Relaxed structures: ReOF2

Sheets with different numbers of (100) layers were taken from layered ReOF2, stacked as in the bulk. Indices refer to the conventional cell of the ordered crystal (C2/m). Each sheet stands free in vacuum, and its atoms and in-plane lattice relaxed.

ReOF2 (C2/m), relaxed in r2SCAN+rVV10:
{"group": "C2/m", "cell": {"a": 11.788, "b": 3.705, "c": 5.434, "beta": 113.57}, "sites": [["F", "4i", 0.1027, 0, 0.2023], ["F", "4i", 0.2119, 0, 0.7736], ["O", "4i", 0.0517, 0.5, 0.7675], ["Re", "4i", 0.047, 0, 0.7291]]}

ReOF2 (C2/m), relaxed in rVV10:
{"group": "C2/m", "cell": {"a": 11.862, "b": 3.749, "c": 5.543, "beta": 113.2}, "sites": [["F", "4i", 0.1033, 0, 0.2004], ["F", "4i", 0.2144, 0, 0.7721], ["O", "4i", 0.0526, 0.5, 0.7631], ["Re", "4i", 0.0482, 0, 0.7304]]}

A sheet of ReOF2 (C2/m), 1 layer, relaxed in r2SCAN+rVV10:
8
Lattice="5.4425 0 0 0 3.7087 0 0 0 17.6757" pbc="T T F"
F 3.234 0 6.56
F 0.622 0 7.717
Re 3.743 0 8.339
O 3.956 1.854 8.285
Re 1.699 0 9.337
O 1.486 1.854 9.39
F 4.82 0 9.959
F 2.208 0 11.116

A sheet of ReOF2 (C2/m), 1 layer, relaxed in rVV10:
8
Lattice="5.5549 0 0 0 3.7567 0 0 0 17.6757" pbc="T T F"
F 3.312 0 6.516
F 0.64 0 7.698
Re 3.824 0 8.327
O 4.02 1.878 8.275
Re 1.731 0 9.349
O 1.535 1.878 9.401
F 4.915 0 9.978
F 2.242 0 11.16

A sheet of ReOF2 (C2/m), 2 layers, relaxed in r2SCAN+rVV10:
16
Lattice="5.4407 0 0 0 3.7086 0 0 0 23.1255" pbc="T T F"
F 3.199 0 6.58
F 0.591 0 7.741
O 3.923 1.854 8.302
Re 3.709 0 8.358
Re 1.668 0 9.361
O 1.462 1.854 9.414
F 4.783 0 9.973
F 2.202 0 11.141
F 0.092 1.854 11.984
F 2.952 1.854 13.153
O 0.832 0 13.712
Re 0.626 1.854 13.765
O 3.811 0 14.823
Re 4.025 1.854 14.767
F 1.703 1.854 15.385
F 4.536 1.854 16.545

A sheet of ReOF2 (C2/m), 2 layers, relaxed in rVV10:
16
Lattice="5.553 0 0 0 3.7558 0 0 0 23.1255" pbc="T T F"
F 3.288 0 6.512
F 0.614 0 7.7
Re 3.8 0 8.323
O 3.992 1.878 8.27
Re 1.707 0 9.351
O 1.521 1.878 9.402
F 4.885 0 9.969
F 2.252 0 11.161
F 0.089 1.878 11.965
F 3.01 1.878 13.157
O 0.821 0 13.724
Re 0.634 1.878 13.775
Re 4.095 1.878 14.803
O 3.902 0 14.855
F 1.728 1.878 15.425
F 4.606 1.878 16.613
